Trigonal Pd2CoNi from first principles

Pd2CoNi was built from Fe2CoNi (P3m1; itself made from Co by substitution) by replacing Fe by Pd.

We optimised the atoms and lattice with plane-wave PBEsol in Quantum ESPRESSO, keeping the symmetry. For comparison we relaxed it with the machine-learned potential MACE-MPA-0.

Computing times, on virtual CPUs of a shared server
Method | k-points | One run
PBEsol (Quantum ESPRESSO) | 18×18×5 | 2.7 min on 8 CPUs
revTPSS (VASP) | 18×18×5 | not given
MACE-MPA-0 | n/a | under 1 s on 1 CPU
One run is the wall time to compute the 4-atom cell from scratch, at fixed geometry with those k-points, plus any analysis of its bands, orbitals and charges, which differs between methods.

The density of states is a broadened average over interpolated bands, and can be 20% or more from the value at the Fermi level itself. The Fermi velocity is from interpolated bands, which at times puts it 10 to 20% too low. The spins were started parallel, and another order may lie lower.

Trigonal, P3m1 (No. 156), with a = 2.649 Å, c = 8.399 Å
Pd 1b (1/3, 2/3, 0.108), 1c (2/3, 1/3, 0.389)
Co 1c (2/3, 1/3, 0.861)
Ni 1b (1/3, 2/3, 0.641)

Formation energy (eV/atom): PBEsol gives 0.064, MACE-MPA-0 gives 0.062
Spin moment per atom (μB): PBEsol gives 0.81
Volume per atom (Å³): PBEsol gives 12.76, MACE-MPA-0 gives 13.41
Bulk modulus (GPa): MACE-MPA-0 gives 165
Density of states at E_F (states/eV per atom): PBEsol gives 1.19
Mean Fermi velocity (10⁵ m/s): PBEsol gives 2.9

It has no band gap in PBEsol, and the states at the Fermi level are mainly Pd d, Ni d and Co d.

At 0 K, MACE-MPA-0 finds no imaginary vibration in a supercell of 64 atoms. In PBEsol it is unstable against its elements.